Relaxed structures: K

Films of K with (110) faces were cut to different thicknesses. Each has the bulk's composition, and bare surfaces. The in-plane lattice was held at the bulk's, and all atoms relaxed.

The (110) surface of K (Im-3m), 7.5 Å film, relaxed in PBE (GPAW):
2
Lattice="4.5392 0 0 -1.5131 4.2796 0 0 0 16.7346" pbc="T T F"
K 1.513 2.14 6.503
K 0 0 10.232

The (110) surface of K (Im-3m), 11.2 Å film, relaxed in PBE (GPAW):
3
Lattice="4.5392 0 0 -1.5131 4.2796 0 0 0 20.4692" pbc="T T F"
K 1.513 2.14 6.514
K 0 0 10.235
K 1.513 2.14 13.955

The (110) surface of K (Im-3m), 14.9 Å film, relaxed in PBE (GPAW):
4
Lattice="4.5392 0 0 -1.5131 4.2796 0 0 0 24.2037" pbc="T T F"
K 1.513 2.14 6.551
K 0 0 10.235
K 1.513 2.14 13.969
K 0 0 17.653

The (110) surface of K (Im-3m), 18.7 Å film, relaxed in PBE (GPAW):
5
Lattice="4.5392 0 0 -1.5131 4.2796 0 0 0 27.9383" pbc="T T F"
K 1.513 2.14 6.502
K 0 0 10.238
K 1.513 2.14 13.969
K 0 0 17.7
K 1.513 2.14 21.437
